Tetragonal Co2PdSi6 from first principles

Co2PdSi6 was built from Co2NiSi6 (I4/mmm; itself made from CoSi2 by substitution) by replacing Ni by Pd.

How was it computed?
PBE: plane-wave DFT (VASP), gave the structure
SevenNet-0: machine-learned potential, relaxed for itself

Computing times, on virtual CPUs of a shared server
Method | k-points | One run
PBE (VASP) | 8×8×8 | 2 min on 1 CPU
SevenNet-0 | n/a | under 1 s on 1 CPU
One run is the wall time to compute the 9-atom cell from scratch, at fixed geometry with those k-points, plus any analysis of its bands, orbitals and charges, which differs between methods.

The density of states is a broadened average over interpolated bands, and can be 20% or more from the value at the Fermi level itself. The properties listed below are for a state with no moment on Co.

Where are the atoms?
The crystal is tetragonal (I4/mmm). Its primitive cell in POSCAR format:
Co2PdSi6
1.0
0 -3.7962 0
0 0 -3.7962
8.6516 -1.8981 1.8981
Si Co Pd
6 2 1
Direct
0.75 0.75 0.5
0.5959 0.9041 0.8083
0.4041 0.0959 0.1917
0.25 0.25 0.5
0.0959 0.4041 0.8083
0.9041 0.5959 0.1917
0.671 0.329 0.658
0.329 0.671 0.342
0 0 0

What is known of its stability?
At 0 K, local-orbital PBE in the program SIESTA finds no imaginary vibration at the zone centre.

What does the calculation predict?
Formation energy (eV/atom): PBE gives −0.399, SevenNet-0 gives −0.421
Volume per atom (Å³): PBE gives 13.85, SevenNet-0 gives 13.96
Bulk modulus (GPa): SevenNet-0 gives 131
Density of states at E_F (states/eV per atom): PBE gives 0.28
Highest phonon at Γ (cm⁻¹): SevenNet-0 gives 382

It has no band gap in PBE, and the states at the Fermi level are mainly Co d and Si p.